Relaxed structures: Nb3Br8

In a sheet of Nb3Br8, every Br atom was replaced by Cl or I. Each began in the structure of Nb3Br8, and the atoms and the in-plane lattice relaxed within its symmetry.

A sheet of Nb3Br8, relaxed in LDA (GPAW):
11
Lattice="6.939 0 0 -3.4695 6.0093 0 0 0 16.7186" pbc="T T F"
Br 3.469 2.003 6.527
Br 0 1.959 7.055
Br -1.773 5.03 7.055
Br 1.773 5.03 7.055
Nb 3.469 0.363 8.467
Nb 2.049 2.823 8.467
Nb 4.89 2.823 8.467
Br 0 4.006 9.846
Br 1.732 1 10.202
Br 5.207 1 10.202
Br 3.469 4.009 10.202

A sheet of Nb3Cl8, relaxed in LDA (GPAW):
11
Lattice="6.588 0 0 -3.294 5.7053 0 0 0 16.5432" pbc="T T F"
Cl 3.294 1.902 6.586
Cl 0 1.868 7.04
Cl -1.677 4.772 7.04
Cl 1.677 4.772 7.04
Nb 3.294 0.302 8.372
Nb 1.909 2.701 8.372
Nb 4.679 2.701 8.372
Cl 0 3.804 9.702
Cl 1.657 0.957 9.993
Cl 4.931 0.957 9.993
Cl 3.294 3.792 9.993

A sheet of Nb3I8, relaxed in LDA (GPAW):
11
Lattice="7.4548 0 0 -3.7274 6.456 0 0 0 16.9643" pbc="T T F"
I 3.727 2.152 6.484
I 0 2.103 7.09
I -1.906 5.404 7.09
I 1.906 5.404 7.09
Nb 3.727 0.444 8.599
Nb 2.249 3.006 8.599
Nb 5.206 3.006 8.599
I 0 4.304 10.018
I 1.853 1.07 10.478
I 5.602 1.07 10.478
I 3.727 4.316 10.478

A sheet of Nb3Cl8, held on the lattice of Nb3Br8, relaxed in LDA (GPAW):
11
Lattice="6.9388 0 0 -3.4694 6.0092 0 0 0 16.7186" pbc="T T F"
Cl 3.469 2.003 6.702
Cl 0 2.005 7.222
Cl -1.733 5.007 7.222
Cl 1.733 5.007 7.222
Nb 3.469 0.352 8.451
Nb 2.04 2.828 8.451
Nb 4.899 2.828 8.451
Cl 0 4.006 9.708
Cl 1.814 1.047 10.04
Cl 5.125 1.047 10.04
Cl 3.469 3.915 10.04
